Relaxed structures: Cr3Ga4

In Cr3Ga4, one Cr atom in 18 (next to 5 Cr and 7 Ga) was replaced by V or Sb. All runs used one cell of 42 atoms, in which the atoms and the lattice relaxed.

Cr3Ga4 (C2/m), relaxed in r2SCAN:
{"group": "C2/m", "cell": {"a": 9.979, "b": 7.811, "c": 7.745, "beta": 104.84}, "sites": [["Cr", "2a", 0, 0, 0], ["Cr", "4i", 0.0045, 0.5, 0.3411], ["Cr", "4i", 0.2298, 0, 0.6613], ["Cr", "8j", 0.1472, 0.1857, 0.8585], ["Ga", "4i", 0.0451, 0, 0.3517], ["Ga", "4i", 0.2117, 0.5, 0.9036], ["Ga", "8j", 0.0989, 0.2876, 0.1572], ["Ga", "8j", 0.1525, 0.3026, 0.558]]}

Cr3Ga4 (C2/m), relaxed in PBEsol:
{"group": "C2/m", "cell": {"a": 9.916, "b": 7.727, "c": 7.759, "beta": 104.85}, "sites": [["Cr", "2a", 0, 0, 0], ["Cr", "4i", 0.0048, 0.5, 0.3345], ["Cr", "4i", 0.2292, 0, 0.6613], ["Cr", "8j", 0.1445, 0.1867, 0.8552], ["Ga", "4i", 0.0487, 0, 0.3523], ["Ga", "4i", 0.2148, 0.5, 0.9039], ["Ga", "8j", 0.1006, 0.2888, 0.1543], ["Ga", "8j", 0.1521, 0.3055, 0.558]]}

V substituting for Cr (next to 5 Cr and 7 Ga) in Cr3Ga4 (C2/m), 1 in 18, relaxed in r2SCAN:
42
Lattice="0.0032 -7.8185 -0.0022 -2.9218 3.9083 -7.5337 9.994 -0.0041 0.1229" pbc="T T T"
Ga -0.242 -3.913 -6.748
Ga 4.755 -0.01 -6.718
Cr 5.302 -2.468 -6.376
Cr 0.308 -1.446 -6.439
Cr 0.32 1.457 -6.418
Cr 5.307 2.447 -6.386
Ga 2.737 -2.246 -6.285
Ga -2.269 -1.66 -6.334
Ga -2.253 1.662 -6.344
Ga 2.744 2.24 -6.286
Cr -0.929 -0.003 -4.965
Cr 1.426 -3.918 -4.922
Cr 4.073 -3.91 -4.918
Cr 6.411 -0.005 -4.861
Ga 6.789 -3.917 -4.78
Ga 1.799 -0.003 -4.843
Ga -0.351 -5.465 -4.171
Ga -0.352 -2.37 -4.182
Ga 4.642 -1.56 -4.13
Ga 4.65 1.547 -4.137
Ga 2.469 -5.452 -3.304
Ga 2.435 -2.364 -3.288
Ga 7.44 -1.55 -3.228
Ga 7.429 1.546 -3.228
Ga 5.275 -3.912 -2.573
Ga 0.266 -0.012 -2.647
Cr 0.676 -3.922 -2.545
Cr 3.04 -0.01 -2.531
Cr 5.657 -0.009 -2.493
Cr 7.982 -3.91 -2.446
Ga 4.349 -6.169 -1.123
Ga 9.308 -5.569 -1.069
Ga 9.338 -2.271 -1.067
Ga 4.333 -1.661 -1.116
V 1.759 -6.349 -1.042
Cr 6.758 -5.362 -0.979
Cr 6.764 -2.464 -0.979
Cr 1.763 -1.419 -1.04
Ga 2.312 -3.869 -0.681
Ga 7.302 -0.002 -0.634
Cr 4.99 -3.913 0.06
Cr 9.988 -0.017 0.119

V substituting for Cr (next to 5 Cr and 7 Ga) in Cr3Ga4 (C2/m), 1 in 18, relaxed in PBEsol:
42
Lattice="0.0033 -7.7382 -0.0019 -2.8948 3.8684 -7.5388 9.9298 -0.0042 0.1119" pbc="T T T"
Ga -0.263 -3.875 -6.752
Ga 4.702 -0.009 -6.729
Cr 5.292 -2.435 -6.365
Ga -2.23 -1.63 -6.357
Cr 0.328 -1.437 -6.43
Cr 0.342 1.449 -6.406
Ga -2.212 1.634 -6.368
Cr 5.298 2.414 -6.372
Ga 2.744 -2.233 -6.316
Ga 2.753 2.224 -6.317
Cr 1.439 -3.879 -4.976
Cr -0.911 -0.002 -4.97
Cr 4.057 -3.871 -4.929
Cr 6.388 -0.003 -4.915
Ga 6.784 -3.876 -4.786
Ga 1.826 -0.004 -4.846
Ga -0.338 -5.389 -4.179
Ga -0.34 -2.365 -4.193
Ga 4.613 -1.521 -4.142
Ga 4.621 1.51 -4.146
Ga 2.449 -5.376 -3.302
Ga 2.42 -2.363 -3.29
Ga 7.398 -1.513 -3.24
Ga 7.386 1.511 -3.238
Ga 0.234 -0.012 -2.653
Ga 5.208 -3.871 -2.587
Cr 0.654 -3.881 -2.504
Cr 7.933 -3.869 -2.455
Cr 3.015 -0.011 -2.535
Cr 5.613 -0.009 -2.462
V 1.732 -6.28 -1.06
Ga 4.305 -6.12 -1.11
Ga 9.232 -5.503 -1.058
Ga 9.261 -2.255 -1.055
Ga 4.29 -1.631 -1.102
Cr 1.737 -1.41 -1.065
Cr 6.7 -5.314 -1.012
Cr 6.707 -2.432 -1.014
Ga 2.327 -3.829 -0.69
Ga 7.285 -0.003 -0.642
Cr 4.959 -3.874 0.051
Cr 9.922 -0.015 0.111

Sb substituting for Cr (next to 5 Cr and 7 Ga) in Cr3Ga4 (C2/m), 1 in 18, spin-polarized, relaxed in r2SCAN (doubtful: the cells may be in different spin or electronic states, so their differences needn't come from the stated change):
42
Lattice="0.0229 -8.1555 -0.0562 -3.0422 4.0305 -7.8153 10.7739 -0.0292 -0.0268" pbc="T T T"
Cr 2.334 -0.045 -7.8
Ga 4.983 -0.039 -7.174
Cr 0.356 -1.818 -6.863
Ga 3.23 2.597 -6.888
Cr 5.85 -2.445 -6.692
Ga -2.218 1.663 -6.719
Cr 5.915 2.368 -6.705
Ga -0.757 -4.196 -6.62
Cr 0.615 1.763 -6.615
Ga 3.186 -2.301 -6.545
Ga -2.285 -1.852 -6.361
Cr 1.54 -4.004 -5.395
Cr 6.882 -0.01 -5.37
Ga 7.24 -4.135 -5.201
Ga 1.679 -0.28 -5.106
Cr -1.016 -0.007 -5.024
Cr 4.383 -4.147 -4.911
Ga -0.239 -5.789 -4.274
Ga -0.076 -2.36 -4.172
Ga 5.263 -1.804 -4.172
Ga 2.552 2.105 -4.23
Ga 5.237 1.707 -4.125
Ga 2.738 -2.553 -3.565
Ga 8.09 -1.642 -3.625
Ga 8.05 1.609 -3.612
Cr 8.884 -4.097 -3.133
Cr 3.506 -0.058 -3.128
Ga 5.815 -4.104 -2.713
Ga -0.244 -0.156 -2.601
Cr 0.977 -4.283 -2.484
Cr 6.314 -0.062 -2.508
Sb 2.077 -6.639 -1.456
Cr 7.224 -5.715 -1.264
Cr 7.279 -2.476 -1.267
Cr 1.761 -1.604 -1.311
Ga 10.004 -2.615 -1.153
Ga 4.584 -1.655 -1.244
Ga 4.847 -6.73 -1.121
Ga 9.853 -5.577 -1.134
Ga 8.2 0.007 -0.769
Ga 2.784 -3.855 -0.637
Cr 0.052 -7.915 -0.133

Sb substituting for Cr (next to 5 Cr and 7 Ga) in Cr3Ga4 (C2/m), 1 in 18, spin-polarized, relaxed in PBEsol (doubtful):
42
Lattice="0.0186 -7.6569 -0.0244 -2.9524 3.8116 -7.5801 10.1528 -0.0243 0.0938" pbc="T T T"
Cr 7.112 -3.87 -7.462
Ga 4.719 -0.026 -6.771
Ga -0.638 -3.903 -6.578
Ga -2.191 1.509 -6.496
Cr 5.451 -2.425 -6.416
Cr 0.366 -1.482 -6.44
Ga 2.909 2.182 -6.426
Cr 5.499 2.341 -6.438
Ga 2.866 -2.209 -6.347
Cr 0.414 1.535 -6.299
Ga -2.3 -1.636 -6.239
Cr 1.393 -3.886 -5.269
Cr 4.224 -3.839 -5.028
Cr -0.827 -0.016 -5.021
Cr 6.473 0.015 -5.031
Ga 1.841 -0.069 -4.885
Ga 6.918 -3.91 -4.799
Ga 4.741 -1.529 -4.19
Ga -0.31 -5.321 -4.065
Ga -0.296 -2.433 -4.144
Ga 4.817 1.555 -4.108
Ga 2.486 -5.406 -3.719
Ga 2.508 -2.428 -3.426
Ga 7.561 -1.504 -3.359
Ga 7.556 1.443 -3.313
Ga 0.001 -0.168 -2.671
Cr 3.208 -0.083 -2.664
Ga 5.27 -3.807 -2.625
Cr 8.014 -3.844 -2.501
Cr 5.749 -0.054 -2.484
Cr 0.812 -3.867 -2.396
Sb 1.83 -6.112 -1.191
Cr 1.794 -1.301 -1.216
Cr 6.83 -5.239 -1.092
Cr 6.859 -2.411 -1.109
Ga 4.554 -6.219 -1.016
Ga 9.335 -5.36 -1.026
Ga 9.478 -2.364 -1.044
Ga 4.396 -1.522 -1.004
Ga 2.66 -3.572 -0.694
Ga 7.474 -0.002 -0.676
Cr 5.127 -3.864 -0.013
